Relaxed structures: Cd2Hg2SeTe3

One point defect at a time was put into Cd2Hg2SeTe3: Te vacancy (site 1 of 2); Te vacancy (site 2 of 2). The perfect cell has 32 atoms. Its lattice was held, and the atoms relaxed.

Cd2Hg2SeTe3 (Pmm2), relaxed in HSE06:
{"group": "Pmm2", "cell": {"a": 4.579, "b": 9.149, "c": 6.446}, "sites": [["Cd", "1a", 0, 0, 0.9734], ["Cd", "1b", 0, 0.5, 0.0098], ["Hg", "2h", 0.5, 0.2409, 0.5071], ["Se", "1c", 0.5, 0, 0.7513], ["Te", "1d", 0.5, 0.5, 0.7517], ["Te", "2g", 0, 0.2421, 0.2498]]}

Cd2Hg2SeTe3 (Pmm2), relaxed in r2SCAN+D3(BJ):
{"group": "Pmm2", "cell": {"a": 4.555, "b": 9.107, "c": 6.389}, "sites": [["Cd", "1a", 0, 0, 0.9711], ["Cd", "1b", 0, 0.5, 0.0115], ["Hg", "2h", 0.5, 0.2412, 0.5075], ["Se", "1c", 0.5, 0, 0.7522], ["Te", "1d", 0.5, 0.5, 0.7529], ["Te", "2g", 0, 0.2413, 0.2486]]}

A neutral Te vacancy (site 1 of 2) in Cd2Hg2SeTe3 (Pmm2), 32-atom cell, relaxed in HSE06:
31
Lattice="9.1583 0 6.4465 -9.1583 0 6.4465 0 -9.1494 6.4465" pbc="T T T"
Hg -1.385 -2.184 3.217
Hg 1.385 -2.184 3.217
Te -2.277 -4.508 4.903
Te 2.277 -4.508 4.903
Se -2.265 -0.046 4.912
Se 2.265 -0.046 4.912
Cd -4.555 -0.102 6.34
Cd 4.555 -0.102 6.34
Cd 0 -4.697 6.576
Cd -4.574 -4.464 6.576
Cd 4.574 -4.464 6.576
Te 0 -2.253 8.068
Te 0 -7.055 8.156
Te -4.936 -2.199 8.211
Te 4.936 -2.199 8.211
Hg -2.431 -2.177 9.551
Hg 2.431 -2.177 9.551
Hg -2.392 -7.057 9.779
Hg 2.392 -7.057 9.779
Hg -6.754 -6.829 9.784
Hg 6.754 -6.829 9.784
Te -2.361 -4.558 11.226
Te 2.361 -4.558 11.226
Se -2.332 -0.007 11.242
Se 2.332 -0.007 11.242
Cd 0 -5.05 12.569
Cd 0 -9.095 12.82
Te -4.583 -6.92 14.463
Te 4.583 -6.92 14.463
Te 0 -6.892 14.629
Cd 0 -8.737 18.82

A neutral Te vacancy (site 1 of 2) in Cd2Hg2SeTe3 (Pmm2), 32-atom cell, relaxed in PBEsol:
31
Lattice="9.0594 0 6.3843 -9.0594 0 6.3843 0 -9.0705 6.3843" pbc="T T T"
Hg -1.379 -2.165 3.124
Hg 1.379 -2.165 3.124
Te -2.252 -4.438 4.852
Te 2.252 -4.438 4.852
Se -2.241 -0.078 4.856
Se 2.241 -0.078 4.856
Cd -4.502 -0.108 6.282
Cd 4.502 -0.108 6.282
Cd 0 -4.673 6.513
Cd -4.519 -4.411 6.524
Cd 4.519 -4.411 6.524
Te 0 -2.239 7.973
Te 0 -6.996 8.092
Te -4.914 -2.173 8.152
Te 4.914 -2.173 8.152
Hg -2.399 -2.161 9.471
Hg 2.399 -2.161 9.471
Hg -2.373 -7.001 9.697
Hg 2.373 -7.001 9.697
Hg -6.679 -6.762 9.704
Hg 6.679 -6.762 9.704
Te -2.347 -4.521 11.121
Te 2.347 -4.521 11.121
Se -2.316 -0.006 11.137
Se 2.316 -0.006 11.137
Cd 0 -5.009 12.455
Cd 0 -9.012 12.69
Te -4.532 -6.858 14.307
Te 4.532 -6.858 14.307
Te 0 -6.841 14.498
Cd 0 -8.66 18.647

A neutral Te vacancy (site 1 of 2) in Cd2Hg2SeTe3 (Pmm2), 32-atom cell, relaxed in r2SCAN:
31
Lattice="9.1617 0 6.4339 -9.1617 0 6.4339 0 -9.1565 6.4339" pbc="T T T"
Hg -1.378 -2.174 3.128
Hg 1.378 -2.174 3.128
Te -2.272 -4.479 4.904
Te 2.272 -4.479 4.904
Se -2.263 -0.073 4.908
Se 2.263 -0.073 4.908
Cd -4.555 -0.111 6.32
Cd 4.555 -0.111 6.32
Cd 0 -4.729 6.58
Cd -4.576 -4.465 6.567
Cd 4.576 -4.465 6.567
Te 0 -2.26 8.042
Te 0 -7.084 8.158
Te -4.959 -2.198 8.2
Te 4.959 -2.198 8.2
Hg -2.434 -2.171 9.526
Hg 2.434 -2.171 9.526
Hg -2.411 -7.074 9.78
Hg 2.411 -7.074 9.78
Hg -6.742 -6.809 9.789
Hg 6.742 -6.809 9.789
Te -2.362 -4.558 11.208
Te 2.362 -4.558 11.208
Se -2.337 -0.005 11.228
Se 2.337 -0.005 11.228
Cd 0 -5.063 12.554
Cd 0 -9.095 12.796
Te -4.581 -6.93 14.424
Te 4.581 -6.93 14.424
Te 0 -6.9 14.617
Cd 0 -8.748 18.784

A neutral Te vacancy (site 1 of 2) in Cd2Hg2SeTe3 (Pmm2), 32-atom cell, relaxed in r2SCAN+D3(BJ):
31
Lattice="9.1097 0 6.3886 -9.1097 0 6.3886 0 -9.1065 6.3886" pbc="T T T"
Hg -1.373 -2.166 2.992
Hg 1.373 -2.166 2.992
Se -6.783 -0.005 4.774
Se 6.783 -0.005 4.774
Te -2.251 -4.421 4.856
Te 2.251 -4.421 4.856
Se -2.243 -0.107 4.855
Se 2.243 -0.107 4.855
Cd -4.512 -0.112 6.27
Cd 4.512 -0.112 6.27
Cd 0 -4.708 6.535
Cd -4.534 -4.441 6.523
Cd 4.534 -4.441 6.523
Te 0 -2.247 7.99
Te 0 -7.045 8.115
Te -4.936 -2.184 8.148
Te 4.936 -2.184 8.148
Hg -2.414 -2.16 9.48
Hg 2.414 -2.16 9.48
Hg -2.399 -7.041 9.729
Hg 2.399 -7.041 9.729
Hg -6.704 -6.76 9.74
Hg 6.704 -6.76 9.74
Te -2.347 -4.533 11.144
Te 2.347 -4.533 11.144
Cd 0 -4.994 12.515
Cd 0 -9.044 12.698
Te -4.554 -6.894 14.324
Te 4.554 -6.894 14.324
Te 0 -6.871 14.527
Cd 0 -8.733 18.686

A neutral Te vacancy (site 2 of 2) in Cd2Hg2SeTe3 (Pmm2), 32-atom cell, relaxed in HSE06:
{"group": "Fmm2", "cell": {"a": 18.299, "b": 18.317, "c": 12.893}, "sites": [["Cd", "8c", 0, 0.1305, 0.1258], ["Cd", "8c", 0, 0.1516, 0.6568], ["Cd", "16e", 0.249, 0.1184, 0.1072], ["Hg", "8d", 0.0753, 0, 0.3731], ["Hg", "8d", 0.1339, 0, 0.8918], ["Hg", "16e", 0.1366, 0.2467, 0.3744], ["Se", "8b", 0.25, 0.25, 0.0054], ["Se", "8d", 0.2378, 0, 0.4899], ["Te", "4a", 0, 0, 0.0038], ["Te", "8c", 0, 0.2473, 0.4908], ["Te", "16e", 0.1283, 0.1225, 0.2478], ["Te", "16e", 0.1318, 0.1232, 0.7526]]}

A neutral Te vacancy (site 2 of 2) in Cd2Hg2SeTe3 (Pmm2), 32-atom cell, relaxed in PBEsol:
{"group": "Fmm2", "cell": {"a": 18.119, "b": 18.141, "c": 12.769}, "sites": [["Cd", "8d", 0.1308, 0, 0.1235], ["Cd", "8d", 0.1514, 0, 0.5936], ["Cd", "16e", 0.1179, 0.2489, 0.1439], ["Hg", "8c", 0, 0.0762, 0.8686], ["Hg", "8c", 0, 0.1342, 0.3592], ["Hg", "16e", 0.2457, 0.1365, 0.8764], ["Se", "8b", 0.25, 0.25, 0.2438], ["Se", "8c", 0, 0.2344, 0.7631], ["Te", "4a", 0, 0, 0.2458], ["Te", "8d", 0.2474, 0, 0.7602], ["Te", "16e", 0.1202, 0.1284, 0.002], ["Te", "16e", 0.1235, 0.1325, 0.498]]}

A neutral Te vacancy (site 2 of 2) in Cd2Hg2SeTe3 (Pmm2), 32-atom cell, relaxed in r2SCAN:
{"group": "Fmm2", "cell": {"a": 18.313, "b": 18.323, "c": 12.868}, "sites": [["Cd", "8c", 0, 0.1314, 0.1261], ["Cd", "8c", 0, 0.152, 0.6563], ["Cd", "16e", 0.249, 0.1182, 0.1063], ["Hg", "8d", 0.0753, 0, 0.3809], ["Hg", "8d", 0.1341, 0, 0.8926], ["Hg", "16e", 0.1374, 0.2459, 0.3724], ["Se", "8b", 0.25, 0.25, 0.0063], ["Se", "8d", 0.2358, 0, 0.4888], ["Te", "4a", 0, 0, 0.0048], ["Te", "8c", 0, 0.2471, 0.4895], ["Te", "16e", 0.1284, 0.1207, 0.2477], ["Te", "16e", 0.132, 0.123, 0.7519]]}

A neutral Te vacancy (site 2 of 2) in Cd2Hg2SeTe3 (Pmm2), 32-atom cell, relaxed in r2SCAN+D3(BJ):
{"group": "Fmm2", "cell": {"a": 18.213, "b": 18.219, "c": 12.777}, "sites": [["Cd", "8c", 0, 0.1314, 0.1264], ["Cd", "8c", 0, 0.1498, 0.6532], ["Cd", "16e", 0.2483, 0.1183, 0.106], ["Hg", "8d", 0.0758, 0, 0.3915], ["Hg", "8d", 0.1344, 0, 0.891], ["Hg", "16e", 0.1373, 0.2449, 0.3708], ["Se", "8b", 0.25, 0.25, 0.006], ["Se", "8d", 0.2343, 0, 0.4878], ["Te", "4a", 0, 0, 0.0039], ["Te", "8c", 0, 0.2474, 0.4885], ["Te", "16e", 0.1281, 0.1183, 0.2489], ["Te", "16e", 0.1322, 0.1232, 0.7509]]}
